Crystal record: Al3In3WO12 (R3)

This crystal was derived from In6WO12 (R-3) by replacing 50% of the In by Al in an ordered pattern.

PBE: plane-wave DFT (VASP), gave the structure
HSE06@PBE: hybrid DFT (GPAW), at the PBE geometry
MACE-MPA-0: machine-learned potential, relaxed for itself

Computing times, on virtual CPUs of a shared server
Method | k-points | One run
PBE (VASP) | 4×4×4 | not given
r2SCAN (VASP) | 4×4×4 | not given
HSE06@PBE (GPAW) | 2×2×2 | 2.4 min on 4 CPUs
MACE-MPA-0 | n/a | under 1 s on 1 CPU
One run is the wall time to compute the 19-atom cell from scratch, at fixed geometry with those k-points, plus any analysis of its bands, orbitals and charges, which differs between methods.

Spin-orbit coupling is left out of the properties listed below, though the crystal holds W.

Property | Method and value
Band gap (eV) | PBE gives 2.63, HSE06@PBE gives 4.16
Formation energy (eV/atom) | PBE gives −2.150
Volume per atom (Å³) | PBE gives 11.34, MACE-MPA-0 gives 11.31
Bulk modulus (GPa) | MACE-MPA-0 gives 154

In PBE the gap is indirect; the valence edge is mainly O p; the conduction edge is mainly In s and O s.

At 0 K, MACE-MPA-0 finds no imaginary vibration at the zone centre. Its PBE energy of mixing from In6WO12 and Al6WO12 in the R-3 structure is +47 meV/atom.

The crystal is trigonal (R3). Its primitive cell in POSCAR format:
Al3In3WO12
1.0
4.6879 2.7066 2.83
-4.6879 2.7066 2.83
0 -5.4131 2.83
O In Al W
12 3 3 1
Direct
0.43 0.5993 0.801
0.5993 0.801 0.43
0.801 0.43 0.5993
0.6341 0.4328 0.158
0.4328 0.158 0.6341
0.158 0.6341 0.4328
0.9535 0.1126 0.2956
0.6785 0.0025 0.9052
0.9052 0.6785 0.0025
0.0025 0.9052 0.6785
0.2956 0.9535 0.1126
0.1126 0.2956 0.9535
0.1421 0.3167 0.6082
0.3167 0.6082 0.1421
0.6082 0.1421 0.3167
0.8513 0.6593 0.4347
0.6593 0.4347 0.8513
0.4347 0.8513 0.6593
0.9846 0.9846 0.9846